Relaxed structures: CaNi4Si2

Films of CaNi4Si2 with (001) faces were cut to different thicknesses. Each has the bulk's composition, and bare surfaces. Indices refer to the conventional cell of the ordered crystal (P42/mnm). The in-plane lattice was held at the bulk's, and all atoms relaxed.

CaNi4Si2 (P42/mnm), relaxed in PBEsol (VASP):
{"group": "P4_2/mnm", "cell": {"a": 7.112, "c": 3.606}, "sites": [["Ca", "2a", 0, 0, 0], ["Ni", "8i", 0.084, 0.341, 0.5], ["Si", "4f", 0.2249, 0.7751, 0.5]]}

The (001) surface of CaNi4Si2 (P42/mnm), 3.6 Å film, relaxed in r2SCAN (VASP):
14
Lattice="7.166 0 0 0 7.166 0 0 0 14.8025" pbc="T T F"
Ca 0 0 6.081
Si 2.251 2.251 6.43
Si 4.915 4.915 6.43
Ni 4.193 1.291 6.8
Ni 5.875 2.973 6.8
Ni 1.291 4.193 6.8
Ni 2.973 5.875 6.8
Ni 2.292 0.61 8.002
Ni 0.61 2.292 8.002
Ni 6.556 4.874 8.002
Ni 4.874 6.556 8.002
Si 5.834 1.332 8.373
Si 1.332 5.834 8.373
Ca 3.583 3.583 8.722

The (001) surface of CaNi4Si2 (P42/mnm), 3.6 Å film, relaxed in PBEsol (VASP):
14
Lattice="7.1125 0 0 0 7.1125 0 0 0 14.8025" pbc="T T F"
Ca 0 0 6.111
Si 2.24 2.24 6.416
Si 4.872 4.872 6.416
Ni 4.177 1.26 6.777
Ni 5.852 2.936 6.777
Ni 1.26 4.177 6.777
Ni 2.936 5.852 6.777
Ni 2.296 0.62 8.025
Ni 0.62 2.296 8.025
Ni 6.492 4.817 8.025
Ni 4.817 6.492 8.025
Si 5.797 1.316 8.387
Si 1.316 5.797 8.387
Ca 3.556 3.556 8.691

The (001) surface of CaNi4Si2 (P42/mnm), 5.4 Å film, relaxed in r2SCAN (VASP):
21
Lattice="7.166 0 0 0 7.166 0 0 0 16.605" pbc="T T F"
Ca 0 0 6.139
Si 2.031 2.031 6.513
Si 5.135 5.135 6.513
Ni 4.131 1.175 6.689
Ni 5.991 3.035 6.689
Ni 1.175 4.131 6.689
Ni 3.035 5.991 6.689
Ni 2.364 0.59 8.302
Si 5.655 1.511 8.302
Ni 0.59 2.364 8.302
Ca 3.583 3.583 8.302
Ni 6.576 4.802 8.302
Si 1.511 5.655 8.302
Ni 4.802 6.576 8.302
Ni 4.131 1.175 9.916
Ni 5.991 3.035 9.916
Ni 1.175 4.131 9.916
Ni 3.035 5.991 9.916
Si 2.031 2.031 10.092
Si 5.135 5.135 10.092
Ca 0 0 10.466

The (001) surface of CaNi4Si2 (P42/mnm), 5.4 Å film, relaxed in PBEsol (VASP):
21
Lattice="7.1125 0 0 0 7.1125 0 0 0 16.605" pbc="T T F"
Ca 0 0 6.156
Si 2.024 2.024 6.501
Si 5.089 5.089 6.501
Ni 4.117 1.157 6.674
Ni 5.956 2.995 6.674
Ni 1.157 4.117 6.674
Ni 2.995 5.956 6.674
Ni 2.363 0.599 8.302
Si 5.623 1.49 8.302
Ni 0.599 2.363 8.302
Ca 3.556 3.556 8.302
Ni 6.513 4.749 8.302
Si 1.49 5.623 8.302
Ni 4.749 6.513 8.302
Ni 4.117 1.157 9.931
Ni 5.956 2.995 9.931
Ni 1.157 4.117 9.931
Ni 2.995 5.956 9.931
Si 2.024 2.024 10.104
Si 5.089 5.089 10.104
Ca 0 0 10.448

The (001) surface of CaNi4Si2 (P42/mnm), 7.2 Å film, relaxed in r2SCAN (VASP):
28
Lattice="7.166 0 0 0 7.166 0 0 0 18.4075" pbc="T T F"
Ca 0 0 6.157
Si 2.039 2.039 6.511
Si 5.127 5.127 6.511
Ni 4.119 1.159 6.656
Ni 6.007 3.047 6.656
Ni 1.159 4.119 6.656
Ni 3.047 6.007 6.656
Ni 2.406 0.593 8.328
Si 5.592 1.574 8.277
Ni 0.593 2.406 8.328
Ca 3.583 3.583 8.312
Ni 6.573 4.76 8.328
Si 1.574 5.592 8.277
Ni 4.76 6.573 8.328
Ca 0 0 10.095
Ni 4.176 1.177 10.08
Si 2.009 2.009 10.131
Ni 5.989 2.99 10.08
Ni 1.177 4.176 10.08
Si 5.157 5.157 10.131
Ni 2.99 5.989 10.08
Ni 2.424 0.536 11.751
Ni 0.536 2.424 11.751
Ni 6.63 4.742 11.751
Ni 4.742 6.63 11.751
Si 5.622 1.544 11.896
Si 1.544 5.622 11.896
Ca 3.583 3.583 12.251

The (001) surface of CaNi4Si2 (P42/mnm), 7.2 Å film, relaxed in PBEsol (VASP):
28
Lattice="7.1125 0 0 0 7.1125 0 0 0 18.4075" pbc="T T F"
Ca 0 0 6.183
Si 2.033 2.033 6.501
Si 5.08 5.08 6.501
Ni 4.108 1.143 6.641
Ni 5.97 3.004 6.641
Ni 1.143 4.108 6.641
Ni 3.004 5.97 6.641
Ni 2.4 0.599 8.323
Si 5.555 1.558 8.284
Ni 0.599 2.4 8.323
Ca 3.556 3.556 8.312
Ni 6.514 4.713 8.323
Si 1.558 5.555 8.284
Ni 4.713 6.514 8.323
Ca 0 0 10.096
Ni 4.155 1.156 10.084
Si 1.999 1.999 10.124
Ni 5.956 2.958 10.084
Ni 1.156 4.155 10.084
Si 5.114 5.114 10.124
Ni 2.958 5.956 10.084
Ni 2.414 0.552 11.767
Ni 0.552 2.414 11.767
Ni 6.561 4.699 11.767
Ni 4.699 6.561 11.767
Si 5.589 1.523 11.906
Si 1.523 5.589 11.906
Ca 3.556 3.556 12.225

The (001) surface of CaNi4Si2 (P42/mnm), 9.0 Å film, relaxed in r2SCAN (VASP):
35
Lattice="7.166 0 0 0 7.166 0 0 0 20.21" pbc="T T F"
Ca 0 0 6.16
Si 2.041 2.041 6.502
Si 5.125 5.125 6.502
Ni 4.128 1.169 6.646
Ni 5.997 3.038 6.646
Ni 1.169 4.128 6.646
Ni 3.038 5.997 6.646
Ni 2.417 0.595 8.315
Si 5.596 1.57 8.279
Ni 0.595 2.417 8.315
Ca 3.583 3.583 8.317
Ni 6.571 4.749 8.315
Si 1.57 5.596 8.279
Ni 4.749 6.571 8.315
Ca 0 0 10.105
Ni 4.183 1.147 10.105
Si 1.962 1.962 10.105
Ni 6.019 2.983 10.105
Ni 1.147 4.183 10.105
Si 5.204 5.204 10.105
Ni 2.983 6.019 10.105
Ni 2.417 0.595 11.895
Si 5.596 1.57 11.931
Ni 0.595 2.417 11.895
Ca 3.583 3.583 11.893
Ni 6.571 4.749 11.895
Si 1.57 5.596 11.931
Ni 4.749 6.571 11.895
Ni 4.128 1.169 13.564
Ni 5.997 3.038 13.564
Ni 1.169 4.128 13.564
Ni 3.038 5.997 13.564
Si 2.041 2.041 13.708
Si 5.125 5.125 13.708
Ca 0 0 14.05

The (001) surface of CaNi4Si2 (P42/mnm), 9.0 Å film, relaxed in PBEsol (VASP):
35
Lattice="7.1125 0 0 0 7.1125 0 0 0 20.21" pbc="T T F"
Ca 0 0 6.187
Si 2.033 2.033 6.492
Si 5.08 5.08 6.492
Ni 4.115 1.151 6.631
Ni 5.962 2.997 6.631
Ni 1.151 4.115 6.631
Ni 2.997 5.962 6.631
Ni 2.409 0.6 8.311
Si 5.559 1.554 8.284
Ni 0.6 2.409 8.311
Ca 3.556 3.556 8.319
Ni 6.513 4.704 8.311
Si 1.554 5.559 8.284
Ni 4.704 6.513 8.311
Ca 0 0 10.105
Ni 4.159 1.13 10.105
Si 1.952 1.952 10.105
Ni 5.983 2.953 10.105
Ni 1.13 4.159 10.105
Si 5.161 5.161 10.105
Ni 2.953 5.983 10.105
Ni 2.409 0.6 11.899
Si 5.559 1.554 11.926
Ni 0.6 2.409 11.899
Ca 3.556 3.556 11.891
Ni 6.513 4.704 11.899
Si 1.554 5.559 11.926
Ni 4.704 6.513 11.899
Ni 4.115 1.151 13.579
Ni 5.962 2.997 13.579
Ni 1.151 4.115 13.579
Ni 2.997 5.962 13.579
Si 2.033 2.033 13.718
Si 5.08 5.08 13.718
Ca 0 0 14.023
